Relaxed structures: La2Cu2O5

In La2Cu2O5, one La atom in 8 was replaced by Na, V or Mo. All runs used one cell of 36 atoms, in which the atoms and the lattice relaxed.

Na substituting for La in La2Cu2O5 (Pbam), 1 in 8, relaxed in r2SCAN:
36
Lattice="-5.4498 0.0066 -3.8522 5.4498 -0.0066 -3.8522 0.0128 -10.5013 0" pbc="T T T"
Cu -1.539 -9.359 -5.785
O 2.446 -8.201 -5.778
Cu 1.166 -6.381 -5.756
Cu -1.152 -4.142 -5.764
O 0.337 -3.017 -5.756
O -2.4 -2.241 -5.815
Cu 1.568 -1.099 -5.788
O -0.062 -0.069 -5.771
O -2.746 -5.218 -5.729
O -0.348 -7.439 -5.643
O -1.458 -9.418 -3.852
O 3.786 -9.409 -3.852
Na -4.252 -9.204 -3.852
La 1.1 -8.99 -3.852
La -1.875 -6.843 -3.852
La 3.949 -6.792 -3.852
O -4.42 -6.262 -3.852
O 1.346 -6.33 -3.852
O 4.281 -4.159 -3.852
O -1.165 -4.132 -3.852
La -3.806 -3.778 -3.852
La 1.71 -3.793 -3.852
La -1.069 -1.442 -3.852
La 4.426 -1.367 -3.852
O -3.862 -1.201 -3.852
O 1.538 -1.061 -3.852
O -0.348 -7.439 -2.061
O -2.746 -5.218 -1.976
Cu -1.539 -9.359 -1.919
O 2.446 -8.201 -1.926
Cu 1.166 -6.381 -1.948
Cu -1.152 -4.142 -1.94
O 0.337 -3.017 -1.949
O -2.4 -2.241 -1.889
Cu 1.568 -1.099 -1.916
O -0.062 -0.069 -1.934

Na substituting for La in La2Cu2O5 (Pbam), 1 in 8, relaxed in PBEsol:
36
Lattice="-5.392 0.0028 -3.8376 5.392 -0.0028 -3.8376 0.0054 -10.4186 0" pbc="T T T"
Cu -1.541 -9.282 -5.763
O -2.362 -2.249 -5.795
Cu 1.565 -1.089 -5.766
O 2.4 -8.111 -5.75
Cu 1.134 -6.33 -5.736
O -2.718 -5.18 -5.713
Cu -1.124 -4.114 -5.744
O 0.346 -2.97 -5.731
O -0.068 -0.078 -5.738
O -0.364 -7.407 -5.625
O -1.456 -9.34 -3.838
O 3.723 -9.326 -3.838
Na -4.23 -9.114 -3.838
La 1.074 -8.926 -3.838
La -1.86 -6.779 -3.838
La 3.885 -6.731 -3.838
O 1.316 -6.279 -3.838
O -4.38 -6.216 -3.838
O -1.146 -4.106 -3.838
O 4.249 -4.112 -3.838
La -3.764 -3.755 -3.838
La 1.696 -3.763 -3.838
La -1.056 -1.435 -3.838
La 4.377 -1.354 -3.838
O -3.805 -1.205 -3.838
O 1.541 -1.055 -3.838
O -0.364 -7.407 -2.05
O -2.718 -5.18 -1.962
Cu -1.541 -9.282 -1.913
O 2.4 -8.111 -1.925
Cu 1.134 -6.33 -1.94
Cu -1.124 -4.114 -1.931
O 0.346 -2.97 -1.944
O -2.362 -2.249 -1.881
Cu 1.565 -1.089 -1.909
O -0.068 -0.078 -1.937

V substituting for La in La2Cu2O5 (Pbam), 1 in 8, relaxed in r2SCAN (doubtful: the result may have an error that comes from the set-up or the analysis):
36
Lattice="-5.6323 0.0076 -3.7923 5.6323 -0.0076 -3.7923 0.0131 -10.5071 0" pbc="T T T"
O 0.103 -10.367 -6.198
O 0.397 -2.915 -5.83
Cu -1.6 -9.37 -5.735
Cu 1.11 -6.301 -5.657
Cu -1.131 -4.167 -5.686
O -2.441 -2.26 -5.71
Cu 1.692 -1.041 -5.683
O -2.83 -5.26 -5.566
O -0.498 -7.369 -5.466
O -3.483 -8.712 -5.1
V -4.282 -9.653 -3.792
O -1.172 -9.651 -3.792
O 3.516 -9.064 -3.792
La 1.065 -8.891 -3.792
La -2.111 -6.946 -3.792
La 4.186 -6.667 -3.792
O 1.592 -6.418 -3.792
O -4.665 -6.07 -3.792
O 4.214 -4.157 -3.792
O -0.978 -4.116 -3.792
La -3.748 -3.758 -3.792
La 1.732 -3.84 -3.792
La 4.544 -1.59 -3.792
La -1 -1.505 -3.792
O 1.365 -0.999 -3.792
O -3.544 -0.762 -3.792
O -3.483 -8.712 -2.484
O -0.498 -7.369 -2.118
O -2.83 -5.26 -2.019
Cu 1.11 -6.301 -1.927
Cu -1.131 -4.167 -1.899
O -2.441 -2.26 -1.875
Cu 1.692 -1.041 -1.902
Cu -1.6 -9.37 -1.85
O 0.397 -2.915 -1.755
O 0.103 -10.367 -1.386

V substituting for La in La2Cu2O5 (Pbam), 1 in 8, relaxed in PBEsol (doubtful: the result may have an error that comes from the set-up or the analysis):
36
Lattice="-5.5893 -0.0031 -3.7618 5.5893 0.0031 -3.7618 -0.0068 -10.4481 0" pbc="T T T"
O 0.058 -10.31 -6.153
O 0.409 -2.881 -5.785
Cu -1.629 -9.326 -5.693
O -2.417 -2.27 -5.673
Cu 1.067 -6.241 -5.606
Cu -1.095 -4.161 -5.64
Cu 1.689 -1.027 -5.629
O -2.804 -5.243 -5.519
O -0.513 -7.343 -5.408
O -3.489 -8.673 -5.069
V -4.286 -9.63 -3.762
O -1.204 -9.601 -3.762
O 3.452 -8.978 -3.762
La 1.02 -8.819 -3.762
La -2.149 -6.942 -3.762
La 4.144 -6.62 -3.762
O 1.578 -6.344 -3.762
O -4.635 -6.032 -3.762
O -0.96 -4.061 -3.762
O 4.183 -4.139 -3.762
La 1.727 -3.816 -3.762
La -3.686 -3.742 -3.762
La 4.535 -1.604 -3.762
La -0.986 -1.502 -3.762
O 1.336 -0.947 -3.762
O -3.517 -0.793 -3.762
O -3.489 -8.673 -2.455
O -0.513 -7.343 -2.116
O -2.804 -5.243 -2.005
Cu 1.067 -6.241 -1.918
Cu -1.095 -4.161 -1.883
O -2.417 -2.27 -1.851
Cu 1.689 -1.027 -1.894
Cu -1.629 -9.326 -1.831
O 0.409 -2.881 -1.739
O 0.058 -10.31 -1.371

Mo substituting for La in La2Cu2O5 (Pbam), 1 in 8, relaxed in r2SCAN (doubtful: the result may have an error that comes from the set-up or the analysis):
36
Lattice="-5.671 0.1598 -3.7529 5.671 -0.1598 -3.7529 0.3031 -11.0764 0" pbc="T T T"
O 0.073 -10.789 -6.204
O 2.216 -9.225 -6.194
O 0.708 -3.355 -5.821
Cu -1.573 -9.749 -5.733
Cu 1.279 -6.666 -5.617
Cu -0.921 -4.449 -5.629
O -2.609 -5.549 -5.471
O -2.123 -2.32 -5.544
O -0.355 -7.717 -5.389
Cu 2.26 -1.392 -4.991
Mo -4.295 -10.17 -3.753
O -1.157 -10.004 -3.753
O 3.596 -9.321 -3.753
La 1.157 -9.212 -3.753
La -2.02 -7.333 -3.753
La 4.37 -7.064 -3.753
O 1.736 -6.738 -3.753
O -4.558 -6.232 -3.753
O 4.325 -4.529 -3.753
O -0.739 -4.375 -3.753
La 1.772 -4.281 -3.753
La -3.373 -3.953 -3.753
La 5.049 -2.174 -3.753
La -1.064 -1.229 -3.753
O -3.795 -0.691 -3.753
O 1.174 -0.565 -3.753
Cu 2.26 -1.392 -2.515
O -0.355 -7.717 -2.117
O -2.609 -5.549 -2.035
O -2.123 -2.32 -1.962
Cu 1.279 -6.666 -1.889
Cu -0.921 -4.449 -1.877
Cu -1.573 -9.749 -1.773
O 0.708 -3.355 -1.685
O 0.073 -10.789 -1.302
O 2.216 -9.225 -1.312

Mo substituting for La in La2Cu2O5 (Pbam), 1 in 8, relaxed in PBEsol (doubtful: the result may have an error that comes from the set-up or the analysis):
36
Lattice="-5.6207 0.1414 -3.7205 5.6207 -0.1414 -3.7205 0.2669 -10.9913 0" pbc="T T T"
O 0.023 -10.729 -6.142
O 2.158 -9.161 -6.13
O 0.715 -3.295 -5.769
Cu -1.606 -9.708 -5.684
Cu 1.215 -6.582 -5.557
Cu -0.882 -4.421 -5.577
O -2.116 -2.324 -5.52
O -2.568 -5.514 -5.418
O -0.392 -7.685 -5.326
Cu 2.224 -1.353 -4.961
Mo -4.294 -10.129 -3.721
O -1.198 -9.96 -3.721
O 3.519 -9.242 -3.721
La 1.088 -9.12 -3.721
La -2.08 -7.318 -3.721
La 4.31 -7.004 -3.721
O 1.715 -6.645 -3.721
O -4.525 -6.194 -3.721
O 4.307 -4.507 -3.721
O -0.734 -4.198 -3.721
La 1.794 -4.214 -3.721
La -3.335 -3.935 -3.721
La 5 -2.141 -3.721
La -1.042 -1.273 -3.721
O -3.763 -0.742 -3.721
O 1.151 -0.527 -3.721
Cu 2.224 -1.353 -2.48
O -0.392 -7.685 -2.115
O -2.568 -5.514 -2.023
Cu 1.215 -6.582 -1.884
Cu -0.882 -4.421 -1.864
O -2.116 -2.324 -1.921
Cu -1.606 -9.708 -1.757
O 0.715 -3.295 -1.672
O 0.023 -10.729 -1.299
O 2.158 -9.161 -1.311
